Crystal record: Cu6SeS3Cl4 (R3)

Cu6SeS3Cl4 was modelled from Hg3Se2Cl2 (I213) by replacing Hg by Cu, then replacing 75% of the Se by S in an ordered pattern.

The geometry is from r2SCAN (VASP, 500 eV cutoff) under symmetry constraints. Values from PBEsol (GPAW) and the machine-learned potential MACE-MPA-0 follow a separate relaxation.

Computing times, on virtual CPUs of a shared Intel Xeon server
Method | k-points | One run
r2SCAN (VASP) | 5×5×5 | not given
r2SCAN (GPAW) | 5×5×5 | 11 min on 8 CPUs
PBEsol (GPAW) | 5×5×5 | 4 min on 4 CPUs
v2-sregTM (VASP) | 5×5×5 | not given
MACE-MPA-0 | n/a | under 1 s on 1 CPU
PBEsol+DMFT (w2dynamics) | 6×6×6 | not given
One run is the wall time to compute the 14-atom cell from scratch, at fixed geometry with those k-points, plus any analysis of its bands, orbitals and charges, which differs between methods. DMFT's k-points and times are for primitive cells, which can have fewer atoms, and one run covers its bands and all the iterations of its loop.

The formation energy's elemental references include the S8 molecule.

The crystal is trigonal, R3 (No. 146, hexagonal axes), with a = 11.835 Å, c = 7.206 Å. Its sites are Cl 9b (0.5375, 0.0192, 0.020), 3a (0, 0, 0.946); S 9b (0.3158, 0.1288, 0.184); Se 3a (0, 0, 0.445); Cu 9b (0.4865, 0.1192, 0.265), 9b (0.2109, 0.1629, 0.400).

Method | Formation energy (eV/atom) | Volume per atom (Å³) | Bulk modulus (GPa)
r2SCAN | −0.317 | 20.81 | n/a
PBEsol | −0.219 | 20.44 | n/a
MACE-MPA-0 | −0.273 | 21.68 | 42

It has no band gap in r2SCAN. Dynamical mean-field theory (PBEsol+DMFT in w2dynamics; U = 9.4 eV and J = 0.98 eV on Cu d; a static U of 4 eV on Cl p and 3 eV on S p and 3 eV on Se p) describes the paramagnet at 600 K. Such results depend on U and J, and some true Mott insulators stay metals. The paramagnet is a Fermi liquid. It has a mass enhancement of 1.0 and no large unscreened d moment.

At 0 K, MACE-MPA-0 finds no imaginary vibration at the zone centre.